Relaxed structures: Hg3Se2Te

In Hg3Se2Te, one Te atom in 4 was replaced by As or Sb. All runs used one cell of 24 atoms, in which the atoms and the lattice relaxed.

Hg3Se2Te (Pmm2), relaxed in r2SCAN (our DFT code):
{"group": "Pmm2", "cell": {"a": 4.465, "b": 13.408, "c": 6.308}, "sites": [["Hg", "1a", 0, 0, 0.998], ["Hg", "1d", 0.5, 0.5, 0.4852], ["Hg", "2g", 0, 0.3422, 0.9853], ["Hg", "2h", 0.5, 0.1677, 0.5233], ["Se", "1b", 0, 0.5, 0.2477], ["Se", "1c", 0.5, 0, 0.7556], ["Se", "2h", 0.5, 0.3397, 0.7469], ["Te", "2g", 0, 0.1722, 0.2511]]}

Hg3Se2Te (Pmm2), relaxed in mBEEF (VASP):
{"group": "Pmm2", "cell": {"a": 4.457, "b": 13.379, "c": 6.298}, "sites": [["Hg", "1a", 0, 0, 0.999], ["Hg", "1d", 0.5, 0.5, 0.4882], ["Hg", "2g", 0, 0.3398, 0.9895], ["Hg", "2h", 0.5, 0.1678, 0.5167], ["Se", "1b", 0, 0.5, 0.2479], ["Se", "1c", 0.5, 0, 0.7541], ["Se", "2h", 0.5, 0.3383, 0.7481], ["Te", "2g", 0, 0.1709, 0.2511]]}

As substituting for Te in Hg3Se2Te (Pmm2), 1 in 4, relaxed in r2SCAN (our DFT code):
24
Lattice="-4.4126 0.0069 -6.3389 4.4126 0.0069 -6.3389 0 -13.2101 0.0147" pbc="T T T"
Hg 0 -4.275 -12.629
Hg 0 -0.218 -12.62
Te 0 -10.978 -11.11
Se 0 -6.559 -11.112
As 0 -2.245 -11.058
Hg -2.019 -2.235 -9.476
Hg 2.019 -2.235 -9.476
Hg -2.186 -10.994 -9.337
Hg 2.186 -10.994 -9.337
Se -2.201 -8.709 -7.93
Se 2.201 -8.709 -7.93
Se -2.241 -4.453 -7.919
Se 2.241 -4.453 -7.919
Se -2.234 -0.021 -7.903
Se 2.234 -0.021 -7.903
Hg 0 -4.442 -6.464
Hg 0 -8.69 -6.376
Hg 0 -0.051 -6.422
Se 0 -6.566 -4.765
Te 0 -10.968 -4.739
Te 0 -2.257 -4.696
Hg -2.213 -6.57 -3.246
Hg 2.213 -6.57 -3.246
Hg 0 -8.69 -0.066

As substituting for Te in Hg3Se2Te (Pmm2), 1 in 4, relaxed in PBEsol (our DFT code):
24
Lattice="-4.376 0.0082 -6.2846 4.376 0.0082 -6.2846 0 -13.0967 0.0176" pbc="T T T"
Hg 0 -4.254 -12.528
Hg 0 -0.207 -12.524
Te 0 -10.888 -11.013
Se 0 -6.5 -11.014
As 0 -2.225 -10.967
Hg -2.012 -2.209 -9.393
Hg 2.012 -2.209 -9.393
Hg -2.169 -10.895 -9.259
Hg 2.169 -10.895 -9.259
Se -2.184 -8.633 -7.858
Se 2.184 -8.633 -7.858
Se -2.219 -4.406 -7.85
Se 2.219 -4.406 -7.85
Se -2.214 -0.017 -7.837
Se 2.214 -0.017 -7.837
Hg 0 -4.409 -6.399
Hg 0 -0.046 -6.367
Hg 0 -8.614 -6.322
Te 0 -10.873 -4.696
Se 0 -6.509 -4.719
Te 0 -2.234 -4.654
Hg -2.196 -6.512 -3.21
Hg 2.196 -6.512 -3.21
Hg 0 -8.623 -0.057

As substituting for Te in Hg3Se2Te (Pmm2), 1 in 4, relaxed in mBEEF (VASP):
24
Lattice="-4.4128 0.0061 -6.3116 4.4128 0.0061 -6.3116 0 -13.2079 0.0131" pbc="T T T"
Hg 0 -4.272 -12.57
Hg 0 -0.2 -12.561
Te 0 -10.99 -11.053
Se 0 -6.57 -11.061
As 0 -2.236 -11.024
Hg -2.034 -2.227 -9.478
Hg 2.034 -2.227 -9.478
Hg -2.19 -10.993 -9.332
Hg 2.19 -10.993 -9.332
Se -2.203 -8.727 -7.889
Se 2.203 -8.727 -7.889
Se -2.229 -4.439 -7.886
Se 2.229 -4.439 -7.886
Se -2.224 -0.015 -7.875
Se 2.224 -0.015 -7.875
Hg 0 -4.422 -6.409
Hg 0 -0.042 -6.377
Hg 0 -8.718 -6.329
Te 0 -10.977 -4.714
Se 0 -6.575 -4.741
Te 0 -2.244 -4.684
Hg -2.215 -6.566 -3.212
Hg 2.215 -6.566 -3.212
Hg 0 -8.725 -0.037

Sb substituting for Te in Hg3Se2Te (Pmm2), 1 in 4, relaxed in r2SCAN (our DFT code):
24
Lattice="-4.3747 0.0017 -6.4091 4.3747 0.0017 -6.4091 0 -13.4063 0.0037" pbc="T T T"
Hg 0 -4.478 -12.793
Hg 0 -0.08 -12.765
Te 0 -11.079 -11.256
Se 0 -6.729 -11.269
Sb 0 -2.288 -11.204
Hg -2.161 -11.139 -9.456
Hg 2.161 -11.139 -9.456
Hg -2.103 -2.271 -9.433
Hg 2.103 -2.271 -9.433
Se -2.208 -13.381 -7.993
Se 2.208 -13.381 -7.993
Se -2.17 -8.848 -8.049
Se 2.17 -8.848 -8.049
Se -2.216 -4.583 -8.031
Se 2.216 -4.583 -8.031
Hg 0 -4.559 -6.526
Hg 0 -0.016 -6.465
Hg 0 -8.825 -6.441
Te 0 -11.122 -4.811
Se 0 -6.683 -4.839
Te 0 -2.3 -4.792
Hg -2.207 -6.701 -3.304
Hg 2.207 -6.701 -3.304
Hg 0 -8.822 -0.123

Sb substituting for Te in Hg3Se2Te (Pmm2), 1 in 4, relaxed in PBEsol (our DFT code):
24
Lattice="-4.3376 0.0012 -6.3537 4.3376 0.0012 -6.3537 0 -13.2856 0.0027" pbc="T T T"
Hg 0 -4.462 -12.7
Hg 0 -0.074 -12.675
Te 0 -10.991 -11.158
Se 0 -6.67 -11.168
Sb 0 -2.274 -11.12
Hg -2.145 -11.035 -9.379
Hg 2.145 -11.035 -9.379
Hg -2.088 -2.245 -9.353
Hg 2.088 -2.245 -9.353
Se -2.154 -8.769 -7.977
Se 2.154 -8.769 -7.977
Se -2.192 -4.535 -7.961
Se 2.192 -4.535 -7.961
Se -2.186 -13.259 -7.925
Se 2.186 -13.259 -7.925
Hg 0 -4.519 -6.457
Hg 0 -8.747 -6.393
Hg 0 -0.016 -6.405
Te 0 -11.021 -4.77
Se 0 -6.625 -4.795
Te 0 -2.278 -4.746
Hg -2.186 -6.639 -3.268
Hg 2.186 -6.639 -3.268
Hg 0 -8.75 -0.11

Sb substituting for Te in Hg3Se2Te (Pmm2), 1 in 4, relaxed in mBEEF (VASP):
24
Lattice="-4.3871 0.0017 -6.3779 4.3871 0.0017 -6.3779 0 -13.3705 0.0037" pbc="T T T"
Hg 0 -4.45 -12.733
Hg 0 -0.07 -12.719
Te 0 -11.074 -11.188
Se 0 -6.707 -11.201
Sb 0 -2.266 -11.167
Hg -2.172 -11.109 -9.45
Hg 2.172 -11.109 -9.45
Hg -2.11 -2.264 -9.44
Hg 2.11 -2.264 -9.44
Se -2.203 -13.346 -7.958
Se 2.203 -13.346 -7.958
Se -2.184 -8.841 -7.994
Se 2.184 -8.841 -7.994
Se -2.209 -4.551 -7.984
Se 2.209 -4.551 -7.984
Hg 0 -4.521 -6.463
Hg 0 -8.831 -6.402
Hg 0 -0.005 -6.419
Te 0 -11.1 -4.778
Se 0 -6.673 -4.806
Te 0 -2.277 -4.762
Hg -2.211 -6.684 -3.27
Hg 2.211 -6.684 -3.27
Hg 0 -8.833 -0.082
